Relaxed structures: Cu2CdGeTe4

In Cu2CdGeTe4, one Cu atom in 8 was replaced by Mg, Zn or Ag. All runs used one cell of 32 atoms, in which the atoms and the lattice relaxed.

Mg substituting for Cu in Cu2CdGeTe4 (I-42m), 1 in 8, relaxed in r2SCAN (VASP):
{"group": "I-4", "cell": {"a": 8.82, "c": 24.225}, "sites": [["Cd", "8g", 0.2427, 0.7479, 0.378], ["Cu", "2a", 0, 0, 0], ["Cu", "2b", 0, 0, 0.5], ["Cu", "2c", 0, 0.5, 0.25], ["Cu", "4e", 0, 0, 0.2531], ["Cu", "4f", 0, 0.5, 0.5012], ["Ge", "8g", 0.2442, 0.2503, 0.3766], ["Mg", "2d", 0, 0.5, 0.75], ["Te", "8g", 0.0106, 0.2346, 0.8114], ["Te", "8g", 0.011, 0.2515, 0.3062], ["Te", "8g", 0.0122, 0.7508, 0.5556], ["Te", "8g", 0.0143, 0.7486, 0.0544]]}

Mg substituting for Cu in Cu2CdGeTe4 (I-42m), 1 in 8, relaxed in PBEsol (VASP):
{"group": "I-4", "cell": {"a": 8.752, "c": 24.019}, "sites": [["Cd", "8g", 0.2428, 0.7481, 0.3778], ["Cu", "2a", 0, 0, 0], ["Cu", "2b", 0, 0, 0.5], ["Cu", "2c", 0, 0.5, 0.25], ["Cu", "4e", 0, 0, 0.2531], ["Cu", "4f", 0, 0.5, 0.5014], ["Ge", "8g", 0.2435, 0.2507, 0.377], ["Mg", "2d", 0, 0.5, 0.75], ["Te", "8g", 0.01, 0.2516, 0.3056], ["Te", "8g", 0.01, 0.2327, 0.8114], ["Te", "8g", 0.0105, 0.7509, 0.555], ["Te", "8g", 0.0123, 0.7485, 0.0536]]}

Mg substituting for Cu in Cu2CdGeTe4 (I-42m), 1 in 8, relaxed in SOGGA (VASP):
{"group": "I-4", "cell": {"a": 8.717, "c": 23.862}, "sites": [["Cd", "8g", 0.2427, 0.7482, 0.3779], ["Cu", "2a", 0, 0, 0], ["Cu", "2b", 0, 0, 0.5], ["Cu", "2c", 0, 0.5, 0.25], ["Cu", "4e", 0, 0, 0.2532], ["Cu", "4f", 0, 0.5, 0.5014], ["Ge", "8g", 0.2432, 0.2509, 0.377], ["Mg", "2d", 0, 0.5, 0.75], ["Te", "8g", 0.0098, 0.2517, 0.3054], ["Te", "8g", 0.0102, 0.2322, 0.8115], ["Te", "8g", 0.011, 0.751, 0.5549], ["Te", "8g", 0.0124, 0.7484, 0.0534]]}

Zn substituting for Cu in Cu2CdGeTe4 (I-42m), 1 in 8, relaxed in r2SCAN (VASP):
{"group": "I-4", "cell": {"a": 8.787, "c": 24.159}, "sites": [["Cd", "8g", 0.2445, 0.75, 0.377], ["Cu", "2a", 0, 0, 0], ["Cu", "2b", 0, 0, 0.5], ["Cu", "2c", 0, 0.5, 0.25], ["Cu", "4e", 0, 0, 0.2523], ["Cu", "4f", 0, 0.5, 0.0008], ["Ge", "8g", 0.2466, 0.2481, 0.3759], ["Te", "8g", 0.0097, 0.2433, 0.8083], ["Te", "8g", 0.0116, 0.2511, 0.3061], ["Te", "8g", 0.0119, 0.7495, 0.5552], ["Te", "8g", 0.014, 0.7507, 0.0559], ["Zn", "2d", 0, 0.5, 0.75]]}

Zn substituting for Cu in Cu2CdGeTe4 (I-42m), 1 in 8, relaxed in PBEsol (VASP):
{"group": "I-4", "cell": {"a": 8.717, "c": 23.957}, "sites": [["Cd", "8g", 0.2449, 0.75, 0.3769], ["Cu", "2a", 0, 0, 0], ["Cu", "2b", 0, 0, 0.5], ["Cu", "2c", 0, 0.5, 0.25], ["Cu", "4e", 0, 0, 0.2523], ["Cu", "4f", 0, 0.5, 0.0007], ["Ge", "8g", 0.2462, 0.2481, 0.376], ["Te", "8g", 0.0089, 0.2424, 0.808], ["Te", "8g", 0.0102, 0.2512, 0.3056], ["Te", "8g", 0.0104, 0.7496, 0.5545], ["Te", "8g", 0.0125, 0.7506, 0.0552], ["Zn", "2d", 0, 0.5, 0.75]]}

Zn substituting for Cu in Cu2CdGeTe4 (I-42m), 1 in 8, relaxed in SOGGA (VASP):
{"group": "I-4", "cell": {"a": 8.682, "c": 23.81}, "sites": [["Cd", "8g", 0.2448, 0.7501, 0.377], ["Cu", "2a", 0, 0, 0], ["Cu", "2b", 0, 0, 0.5], ["Cu", "2c", 0, 0.5, 0.25], ["Cu", "4e", 0, 0, 0.2522], ["Cu", "4f", 0, 0.5, 0.0009], ["Ge", "8g", 0.2462, 0.248, 0.3759], ["Te", "8g", 0.0087, 0.2424, 0.808], ["Te", "8g", 0.0101, 0.2512, 0.3054], ["Te", "8g", 0.0107, 0.7495, 0.5543], ["Te", "8g", 0.0128, 0.7507, 0.0551], ["Zn", "2d", 0, 0.5, 0.75]]}

Ag substituting for Cu in Cu2CdGeTe4 (I-42m), 1 in 8, relaxed in r2SCAN (VASP):
{"group": "I-4", "cell": {"a": 8.793, "c": 24.082}, "sites": [["Ag", "2d", 0, 0.5, 0.75], ["Cd", "8g", 0.2472, 0.7483, 0.3763], ["Cu", "2a", 0, 0, 0], ["Cu", "2b", 0, 0, 0.5], ["Cu", "2c", 0, 0.5, 0.25], ["Cu", "4e", 0, 0, 0.2512], ["Cu", "4f", 0, 0.5, 0.5023], ["Ge", "8g", 0.2468, 0.7468, 0.1237], ["Te", "8g", 0.0143, 0.7473, 0.0543], ["Te", "8g", 0.0144, 0.2506, 0.3063], ["Te", "8g", 0.0151, 0.7514, 0.5567], ["Te", "8g", 0.0154, 0.2372, 0.8107]]}

Ag substituting for Cu in Cu2CdGeTe4 (I-42m), 1 in 8, relaxed in PBEsol (VASP):
{"group": "I-4", "cell": {"a": 8.725, "c": 23.882}, "sites": [["Ag", "2d", 0, 0.5, 0.75], ["Cd", "8g", 0.247, 0.7481, 0.3763], ["Cu", "2a", 0, 0, 0], ["Cu", "2b", 0, 0, 0.5], ["Cu", "2c", 0, 0.5, 0.25], ["Cu", "4e", 0, 0, 0.2514], ["Cu", "4f", 0, 0.5, 0.5023], ["Ge", "8g", 0.247, 0.253, 0.3762], ["Te", "8g", 0.0127, 0.2507, 0.3056], ["Te", "8g", 0.0128, 0.7475, 0.0537], ["Te", "8g", 0.0132, 0.7514, 0.5561], ["Te", "8g", 0.0134, 0.2375, 0.8099]]}

Ag substituting for Cu in Cu2CdGeTe4 (I-42m), 1 in 8, relaxed in SOGGA (VASP):
{"group": "I-4", "cell": {"a": 8.69, "c": 23.743}, "sites": [["Ag", "2d", 0, 0.5, 0.75], ["Cd", "8g", 0.2469, 0.748, 0.3764], ["Cu", "2a", 0, 0, 0], ["Cu", "2b", 0, 0, 0.5], ["Cu", "2c", 0, 0.5, 0.25], ["Cu", "4e", 0, 0, 0.2514], ["Cu", "4f", 0, 0.5, 0.5023], ["Ge", "8g", 0.2469, 0.2531, 0.3762], ["Te", "8g", 0.0128, 0.2508, 0.3055], ["Te", "8g", 0.0128, 0.7475, 0.0535], ["Te", "8g", 0.0133, 0.2375, 0.8098], ["Te", "8g", 0.0133, 0.7515, 0.556]]}
